Relaxed structures: Ti2InN

In Ti2InN, every Ti atom was replaced by V, Zr or Hf. Each began in the structure of Ti2InN, and the atoms and the lattice relaxed within its symmetry.

Ti2InN (P63/mmc), relaxed in rev-vdW-DF2 (VASP):
{"group": "P6_3/mmc", "cell": {"a": 3.075, "c": 13.956}, "sites": [["In", "2c", "1/3", "2/3", 0.25], ["N", "2a", 0, 0, 0], ["Ti", "4f", "1/3", "2/3", 0.5795]]}

Ti2InN (P63/mmc), relaxed in OFR2 (VASP):
{"group": "P6_3/mmc", "cell": {"a": 3.056, "c": 13.965}, "sites": [["In", "2c", "1/3", "2/3", 0.25], ["N", "2a", 0, 0, 0], ["Ti", "4f", "1/3", "2/3", 0.5801]]}

V2InN (P63/mmc), relaxed in rev-vdW-DF2 (VASP):
{"group": "P6_3/mmc", "cell": {"a": 3.017, "c": 13.248}, "sites": [["In", "2c", "1/3", "2/3", 0.25], ["N", "2a", 0, 0, 0], ["V", "4f", "1/3", "2/3", 0.5755]]}

V2InN (P63/mmc), relaxed in r2SCAN+rVV10 (our DFT code):
{"group": "P6_3/mmc", "cell": {"a": 2.999, "c": 13.262}, "sites": [["In", "2c", "1/3", "2/3", 0.25], ["N", "2a", 0, 0, 0], ["V", "4f", "1/3", "2/3", 0.5757]]}

V2InN (P63/mmc), relaxed in OFR2 (VASP):
{"group": "P6_3/mmc", "cell": {"a": 3.005, "c": 13.207}, "sites": [["In", "2c", "1/3", "2/3", 0.25], ["N", "2a", 0, 0, 0], ["V", "4f", "1/3", "2/3", 0.5758]]}

Zr2InN (P63/mmc), relaxed in rev-vdW-DF2 (VASP):
{"group": "P6_3/mmc", "cell": {"a": 3.284, "c": 14.867}, "sites": [["In", "2c", "1/3", "2/3", 0.25], ["N", "2a", 0, 0, 0], ["Zr", "4f", "1/3", "2/3", 0.584]]}

Zr2InN (P63/mmc), relaxed in OFR2 (VASP):
{"group": "P6_3/mmc", "cell": {"a": 3.274, "c": 14.824}, "sites": [["In", "2c", "1/3", "2/3", 0.25], ["N", "2a", 0, 0, 0], ["Zr", "4f", "1/3", "2/3", 0.5842]]}

Hf2InN (P63/mmc), relaxed in rev-vdW-DF2 (VASP):
{"group": "P6_3/mmc", "cell": {"a": 3.227, "c": 14.757}, "sites": [["Hf", "4f", "1/3", "2/3", 0.5845], ["In", "2c", "1/3", "2/3", 0.25], ["N", "2a", 0, 0, 0]]}

Hf2InN (P63/mmc), relaxed in r2SCAN+rVV10 (our DFT code):
{"group": "P6_3/mmc", "cell": {"a": 3.223, "c": 14.723}, "sites": [["Hf", "4f", "1/3", "2/3", 0.5848], ["In", "2c", "1/3", "2/3", 0.25], ["N", "2a", 0, 0, 0]]}

Hf2InN (P63/mmc), relaxed in OFR2 (VASP):
{"group": "P6_3/mmc", "cell": {"a": 3.213, "c": 14.689}, "sites": [["Hf", "4f", "1/3", "2/3", 0.5846], ["In", "2c", "1/3", "2/3", 0.25], ["N", "2a", 0, 0, 0]]}

V2InN (P63/mmc), held on the lattice of Ti2InN, relaxed in r2SCAN (our DFT code):
{"group": "P6_3/mmc", "cell": {"a": 3.07, "c": 14.019}, "sites": [["In", "2c", "1/3", "2/3", 0.25], ["N", "2a", 0, 0, 0], ["V", "4f", "1/3", "2/3", 0.5714]]}

V2InN (P63/mmc), held on the lattice of Ti2InN, relaxed in rev-vdW-DF2 (VASP):
{"group": "P6_3/mmc", "cell": {"a": 3.075, "c": 13.956}, "sites": [["In", "2c", "1/3", "2/3", 0.25], ["N", "2a", 0, 0, 0], ["V", "4f", "1/3", "2/3", 0.5719]]}

V2InN (P63/mmc), held on the lattice of Ti2InN, relaxed in r2SCAN+rVV10 (our DFT code):
{"group": "P6_3/mmc", "cell": {"a": 3.06, "c": 13.988}, "sites": [["In", "2c", "1/3", "2/3", 0.25], ["N", "2a", 0, 0, 0], ["V", "4f", "1/3", "2/3", 0.5721]]}

V2InN (P63/mmc), held on the lattice of Ti2InN, relaxed in OFR2 (VASP):
{"group": "P6_3/mmc", "cell": {"a": 3.056, "c": 13.962}, "sites": [["In", "2c", "1/3", "2/3", 0.25], ["N", "2a", 0, 0, 0], ["V", "4f", "1/3", "2/3", 0.5723]]}
